Relaxed structures: ZrMoP2

Films of ZrMoP2 with (010) faces were cut to different thicknesses. Each has the bulk's composition, and bare surfaces. Indices refer to the conventional cell of the ordered crystal (Imm2). On the tetragonal axes of the simpler crystal in which Zr and Mo aren't told apart, (010) is of the type {100}. The in-plane lattice was held at the bulk's, and all atoms relaxed.

The (010) surface of ZrMoP2 (Imm2), 3.4 Å film, relaxed in PBEsol (VASP):
8
Lattice="11.5557 0 0 0 3.2475 0 0 0 14.7025" pbc="T T F"
P 10.466 0 4.941
Mo 11.51 1.624 6.386
P 1.595 0 6.974
Zr 9.155 0 7.102
Zr 3.377 1.624 7.6
P 7.372 1.624 7.729
Mo 5.732 0 8.317
P 4.689 1.624 9.762

The (010) surface of ZrMoP2 (Imm2), 5.1 Å film, relaxed in PBEsol (VASP):
12
Lattice="11.5557 0 0 0 3.2475 0 0 0 16.405" pbc="T T F"
Zr 2.999 1.624 6.455
P 7.413 1.624 6.546
P 10.751 0 6.641
Mo 5.694 0 6.723
P 2.024 0 8.202
Zr 8.683 0 8.202
Mo 0.121 1.624 8.202
P 4.747 1.624 8.202
Mo 5.694 0 9.681
P 10.751 0 9.764
P 7.413 1.624 9.859
Zr 2.999 1.624 9.95

The (010) surface of ZrMoP2 (Imm2), 6.8 Å film, relaxed in PBEsol (VASP):
16
Lattice="11.5557 0 0 0 3.2475 0 0 0 18.1074" pbc="T T F"
P 7.365 1.624 6.274
Mo 5.685 0 6.665
P 11.531 0 6.729
Zr 2.29 1.624 6.754
Zr 8.977 0 7.691
P 4.526 1.624 8.093
P 1.909 0 8.73
Mo 0.057 1.624 8.653
P 7.686 1.624 9.378
Mo 5.835 0 9.455
P 10.304 0 10.015
Zr 3.2 1.624 10.416
Zr 8.068 0 11.354
P 5.753 1.624 11.378
Mo 11.463 1.624 11.442
P 1.587 0 11.834
